Relaxed structures: LiFeO3

In LiFeO3, every Li atom was replaced by Na or K. Each began in the structure of LiFeO3, and the atoms and the lattice relaxed within its symmetry.

LiFeO3 (R-3), spin-polarized, relaxed in BEEF-vdW (VASP):
{"group": "R-3", "cell": {"a": 4.889, "c": 13.996}, "sites": [["Fe", "6c", 0, 0, 0.3407], ["Li", "6c", 0, 0, 0.1377], ["O", "18f", 0.0075, 0.6302, 0.9255]]}

NaFeO3 (R-3), spin-polarized, relaxed in HSE06 (our DFT code):
{"group": "R-3", "cell": {"a": 4.931, "c": 15.665}, "sites": [["Fe", "6c", 0, 0, 0.3361], ["Na", "6c", 0, 0, 0.1398], ["O", "18f", 0.0049, 0.3949, 0.9344]]}

NaFeO3 (R-3), spin-polarized, relaxed in BEEF-vdW (VASP):
{"group": "R-3", "cell": {"a": 5.031, "c": 15.723}, "sites": [["Fe", "6c", 0, 0, 0.3372], ["Na", "6c", 0, 0, 0.1406], ["O", "18f", 0.0048, 0.6098, 0.9334]]}

KFeO3 (R3), spin-polarized, relaxed in PBEsol (our DFT code):
{"group": "R3", "cell": {"a": 5.018, "c": 17.7}, "sites": [["Fe", "3a", 0, 0, 0.3345], ["Fe", "3a", 0, 0, 0.6655], ["K", "3a", 0, 0, 0.1395], ["K", "3a", 0, 0, 0.8605], ["O", "9b", 0.0022, 0.4052, 0.9418], ["O", "9b", 0.0718, 0.7365, 0.3915]]}

KFeO3 (started in R3), spin-polarized, relaxed in r2SCAN (our DFT code):
{"group": "R-3", "cell": {"a": 5.022, "c": 17.887}, "sites": [["Fe", "6c", 0, 0, 0.3345], ["K", "6c", 0, 0, 0.1409], ["O", "18f", 0.002, 0.4032, 0.9421]]}

KFeO3 (started in R3), spin-polarized, relaxed in BEEF-vdW (VASP):
{"group": "R-3", "cell": {"a": 5.144, "c": 18.193}, "sites": [["Fe", "6c", 0, 0, 0.3346], ["K", "6c", 0, 0, 0.1373], ["O", "18f", 0.0017, 0.4082, 0.942]]}
